Relaxed structures: Ba2PtCu

The crystal structure of Ba2PtCu was changed from R3m to Amm2 or P21/m. The composition was held, and the atoms and the lattice relaxed within each structure's symmetry.

Ba2PtCu (R3m), relaxed in BEEF-vdW (VASP):
{"group": "R3m", "cell": {"a": 4.602, "c": 24.903}, "sites": [["Ba", "3a", 0, 0, 0.8387], ["Ba", "3a", 0, 0, 0.9997], ["Cu", "3a", 0, 0, 0.2524], ["Pt", "3a", 0, 0, 0.5861]]}

Ba2PtCu (R3m), relaxed in LDA (VASP):
{"group": "R3m", "cell": {"a": 4.392, "c": 23.952}, "sites": [["Ba", "3a", 0, 0, 0.001], ["Ba", "3a", 0, 0, 0.8374], ["Cu", "3a", 0, 0, 0.2525], ["Pt", "3a", 0, 0, 0.586]]}

Ba2PtCu (R3m), relaxed in HSE06 (our DFT code):
{"group": "R3m", "cell": {"a": 4.555, "c": 25.279}, "sites": [["Ba", "3a", 0, 0, 0.0023], ["Ba", "3a", 0, 0, 0.1593], ["Cu", "3a", 0, 0, 0.7475], ["Pt", "3a", 0, 0, 0.414]]}

Ba2PtCu (Amm2), relaxed in HSE06 (our DFT code):
{"group": "Amm2", "cell": {"a": 4.665, "b": 4.511, "c": 12.028}, "sites": [["Ba", "2a", 0, 0, 0.0026], ["Ba", "2b", 0.5, 0, 0.276], ["Cu", "2b", 0.5, 0, 0.5864], ["Pt", "2a", 0, 0, 0.6967]]}

Ba2PtCu (P21/m), relaxed in PBEsol (our DFT code):
{"group": "P2_1/m", "cell": {"a": 6.281, "b": 4.477, "c": 8.859, "beta": 110.68}, "sites": [["Ba", "2e", 0.2002, 0.75, 0.4256], ["Ba", "2e", 0.2825, 0.25, 0.0658], ["Cu", "2e", 0.3364, 0.25, 0.7222], ["Pt", "2e", 0.1643, 0.75, 0.779]]}

Ba2PtCu (P21/m), relaxed in BEEF-vdW (VASP):
{"group": "P2_1/m", "cell": {"a": 6.471, "b": 4.677, "c": 9.014, "beta": 110.5}, "sites": [["Ba", "2e", 0.2209, 0.75, 0.9357], ["Ba", "2e", 0.2302, 0.75, 0.4265], ["Cu", "2e", 0.3705, 0.25, 0.7185], ["Pt", "2e", 0.3712, 0.25, 0.2175]]}

Ba2PtCu (P21/m), relaxed in LDA (VASP):
{"group": "P2_1/m", "cell": {"a": 6.168, "b": 4.424, "c": 8.721, "beta": 110.31}, "sites": [["Ba", "2e", 0.2022, 0.75, 0.4252], ["Ba", "2e", 0.2814, 0.25, 0.0667], ["Cu", "2e", 0.3379, 0.25, 0.7214], ["Pt", "2e", 0.1619, 0.75, 0.7796]]}

Ba2PtCu (P21/m), relaxed in OFR2 (VASP):
{"group": "P2_1/m", "cell": {"a": 6.302, "b": 4.484, "c": 8.906, "beta": 110.51}, "sites": [["Ba", "2e", 0.1998, 0.75, 0.4256], ["Ba", "2e", 0.2826, 0.25, 0.0656], ["Cu", "2e", 0.3377, 0.25, 0.7218], ["Pt", "2e", 0.1638, 0.75, 0.7793]]}

Ba2PtCu (P21/m), relaxed in HSE06 (our DFT code):
{"group": "P2_1/m", "cell": {"a": 6.495, "b": 4.638, "c": 8.987, "beta": 110.36}, "sites": [["Ba", "2e", 0.2232, 0.75, 0.9373], ["Ba", "2e", 0.2322, 0.75, 0.4257], ["Cu", "2e", 0.386, 0.25, 0.7225], ["Pt", "2e", 0.3909, 0.25, 0.222]]}
